Relaxed structures: BaCaAs2

In BaCaAs2, a fraction x of the As atoms was replaced by P. Every composition used one cell of 12 atoms with 6 of these sites, and the atoms and the lattice relaxed.

BaCaAs2 (P-6m2), relaxed in HSE06 (our DFT code):
{"group": "P-6m2", "cell": {"a": 4.779, "c": 6.371}, "sites": [["As", "2i", "2/3", "1/3", 0.3018], ["Ba", "1a", 0, 0, 0], ["Ca", "1d", "1/3", "2/3", 0.5]]}

BaCaAs2 (P-6m2), relaxed in PBEsol (our DFT code):
{"group": "P-6m2", "cell": {"a": 4.727, "c": 6.277}, "sites": [["As", "2i", "2/3", "1/3", 0.2989], ["Ba", "1a", 0, 0, 0], ["Ca", "1d", "1/3", "2/3", 0.5]]}

BaCaAs2 (P-6m2), relaxed in BEEF-vdW (VASP):
{"group": "P-6m2", "cell": {"a": 4.814, "c": 6.45}, "sites": [["As", "2i", "2/3", "1/3", 0.3006], ["Ba", "1a", 0, 0, 0], ["Ca", "1d", "1/3", "2/3", 0.5]]}

BaCaAs2 (P-6m2), relaxed in HSE12 (VASP):
{"group": "P-6m2", "cell": {"a": 4.771, "c": 6.359}, "sites": [["As", "2i", "2/3", "1/3", 0.3021], ["Ba", "1a", 0, 0, 0], ["Ca", "1d", "1/3", "2/3", 0.5]]}

Ba3Ca3As4P2 (R32), relaxed in PBEsol (our DFT code):
{"group": "R32", "cell": {"a": 8.119, "c": 18.656}, "sites": [["As", "6c", 0, 0, 0.067], ["As", "6c", 0, 0, 0.3999], ["Ba", "9e", 0, 0.3384, 0.5], ["Ca", "9d", 0, 0.6628, 0], ["P", "6c", 0, 0, 0.2699]]}

Ba3Ca3As4P2 (R32), relaxed in r2SCAN (our DFT code):
{"group": "R32", "cell": {"a": 8.2, "c": 19.013}, "sites": [["As", "6c", 0, 0, 0.1016], ["As", "6c", 0, 0, 0.4342], ["Ba", "9d", 0, 0.3378, 0], ["Ca", "9e", 0, 0.663, 0.5], ["P", "6c", 0, 0, 0.2291]]}

Ba3Ca3As4P2 (R32), relaxed in HSE12 (VASP):
{"group": "R32", "cell": {"a": 8.195, "c": 18.898}, "sites": [["As", "6c", 0, 0, 0.1014], ["As", "6c", 0, 0, 0.434], ["Ba", "9d", 0, 0.3378, 0], ["Ca", "9e", 0, 0.6628, 0.5], ["P", "6c", 0, 0, 0.2292]]}

BaCaAsP (P3m1), relaxed in HSE06 (our DFT code):
{"group": "P3m1", "cell": {"a": 4.715, "c": 6.277}, "sites": [["As", "1c", "2/3", "1/3", 0.3077], ["Ba", "1a", 0, 0, 0.9937], ["Ca", "1b", "1/3", "2/3", 0.5063], ["P", "1c", "2/3", "1/3", 0.6923]]}

BaCaAsP (P3m1), relaxed in PBEsol (our DFT code):
{"group": "P3m1", "cell": {"a": 4.667, "c": 6.181}, "sites": [["As", "1c", "2/3", "1/3", 0.695], ["Ba", "1a", 0, 0, 0.0068], ["Ca", "1b", "1/3", "2/3", 0.4933], ["P", "1c", "2/3", "1/3", 0.3048]]}

BaCaAsP (P3m1), relaxed in r2SCAN (our DFT code):
{"group": "P3m1", "cell": {"a": 4.714, "c": 6.303}, "sites": [["As", "1c", "2/3", "1/3", 0.6914], ["Ba", "1a", 0, 0, 0.0061], ["Ca", "1b", "1/3", "2/3", 0.494], ["P", "1c", "2/3", "1/3", 0.3085]]}

BaCaAsP (P3m1), relaxed in BEEF-vdW (VASP):
{"group": "P3m1", "cell": {"a": 4.742, "c": 6.338}, "sites": [["As", "1c", "2/3", "1/3", 0.3073], ["Ba", "1a", 0, 0, 0.9928], ["Ca", "1b", "1/3", "2/3", 0.5069], ["P", "1c", "2/3", "1/3", 0.6931]]}

BaCaAsP (P3m1), relaxed in HSE12 (VASP):
{"group": "P3m1", "cell": {"a": 4.71, "c": 6.266}, "sites": [["As", "1c", "2/3", "1/3", 0.3079], ["Ba", "1a", 0, 0, 0.9941], ["Ca", "1b", "1/3", "2/3", 0.5061], ["P", "1c", "2/3", "1/3", 0.6919]]}

Ba3Ca3AsP5 (R3), relaxed in PBEsol (our DFT code):
{"group": "R3", "cell": {"a": 8.017, "c": 18.357}, "sites": [["As", "3a", 0, 0, 0.0995], ["Ba", "9b", 0.0063, 0.3338, 0.3326], ["Ca", "9b", 0.0029, 0.6688, 0.5008], ["P", "3a", 0, 0, 0.2304], ["P", "3a", 0, 0, 0.4377], ["P", "3a", 0, 0, 0.5621], ["P", "3a", 0, 0, 0.7726], ["P", "3a", 0, 0, 0.8977]]}

Ba3Ca3AsP5 (R3), relaxed in r2SCAN (our DFT code):
{"group": "R3", "cell": {"a": 8.099, "c": 18.707}, "sites": [["As", "3a", 0, 0, 0.7678], ["Ba", "9b", 0.0054, 0.3337, 0.9993], ["Ca", "9b", 0.0028, 0.6688, 0.1673], ["P", "3a", 0, 0, 0.1055], ["P", "3a", 0, 0, 0.2279], ["P", "3a", 0, 0, 0.4398], ["P", "3a", 0, 0, 0.5626], ["P", "3a", 0, 0, 0.8964]]}

Ba3Ca3AsP5 (R3), relaxed in HSE12 (VASP):
{"group": "R3", "cell": {"a": 8.092, "c": 18.603}, "sites": [["As", "3a", 0, 0, 0.1009], ["Ba", "9b", 0.0054, 0.3336, 0.3327], ["Ca", "9b", 0.003, 0.6689, 0.5007], ["P", "3a", 0, 0, 0.2298], ["P", "3a", 0, 0, 0.4388], ["P", "3a", 0, 0, 0.5613], ["P", "3a", 0, 0, 0.773], ["P", "3a", 0, 0, 0.8961]]}

BaCaP2 (P-6m2), relaxed in HSE06 (our DFT code):
{"group": "P-6m2", "cell": {"a": 4.655, "c": 6.175}, "sites": [["Ba", "1a", 0, 0, 0], ["Ca", "1d", "1/3", "2/3", 0.5], ["P", "2i", "2/3", "1/3", 0.3146]]}

BaCaP2 (P-6m2), relaxed in PBEsol (our DFT code):
{"group": "P-6m2", "cell": {"a": 4.609, "c": 6.087}, "sites": [["Ba", "1a", 0, 0, 0], ["Ca", "1d", "1/3", "2/3", 0.5], ["P", "2i", "2/3", "1/3", 0.3121]]}

BaCaP2 (P-6m2), relaxed in r2SCAN (our DFT code):
{"group": "P-6m2", "cell": {"a": 4.657, "c": 6.201}, "sites": [["Ba", "1a", 0, 0, 0], ["Ca", "1d", "1/3", "2/3", 0.5], ["P", "2i", "2/3", "1/3", 0.3154]]}

BaCaP2 (P-6m2), relaxed in BEEF-vdW (VASP):
{"group": "P-6m2", "cell": {"a": 4.673, "c": 6.219}, "sites": [["Ba", "1a", 0, 0, 0], ["Ca", "1d", "1/3", "2/3", 0.5], ["P", "2i", "2/3", "1/3", 0.3149]]}

BaCaP2 (P-6m2), relaxed in HSE12 (VASP):
{"group": "P-6m2", "cell": {"a": 4.653, "c": 6.166}, "sites": [["Ba", "1a", 0, 0, 0], ["Ca", "1d", "1/3", "2/3", 0.5], ["P", "2i", "2/3", "1/3", 0.315]]}
